Hf5RuZn4 (P4/mmm)

The starting structure is a calculated one from the Alexandria database (agm006112781).

Method
r2SCAN: meta-GGA DFT (our DFT code), gave the structure
PBEsol: plane-wave DFT (our DFT code), relaxed for itself
PET-OMat-S: machine-learned potential, relaxed for itself

Computing times, on virtual CPUs of a shared AMD EPYC server
Method | k-points | One run
r2SCAN (our DFT code) | 8×8×2 | 42 s on 1 CPU
r2SCAN (VASP) | 8×8×2 | not given
PBEsol (our DFT code) | 8×8×2 | 30 s on 1 CPU
r2SCAN+rVV10 (VASP) | 8×8×2 | not given
HSE06 (VASP) | 4×4×1 | not given
PET-OMat-S | n/a | under 1 s on 1 CPU
One run is the wall time to compute the 10-atom cell from scratch, at fixed geometry with those k-points, plus any analysis of its bands, orbitals and charges, which differs between methods. Semilocal runs correct the energies, forces and stresses of HSE06 (VASP) for a coarse k-mesh, and a single run's time leaves them out.

Structure
Tetragonal, P4/mmm (No. 123), with a = 3.263 Å, c = 16.410 Å
Zn 2h (1/2, 1/2, 0.1001), 2h (1/2, 1/2, 0.3004)
Ru 1d (1/2, 1/2, 1/2)
Hf 1a (0, 0, 0), 2g (0, 0, 0.2007), 2g (0, 0, 0.4027)

Properties
Formation energy (eV/atom): r2SCAN gives −0.348, PBEsol gives −0.315, PET-OMat-S gives −0.308
Bulk modulus (GPa): PBEsol gives 140, PET-OMat-S gives 124
Shear modulus (GPa): PBEsol gives 57, PET-OMat-S gives 47

The hybrid HSE06 in our DFT code has no result, as its electronic state failed the program's own checks.

Stability
At 0 K, PBEsol finds no imaginary vibration at the zone centre.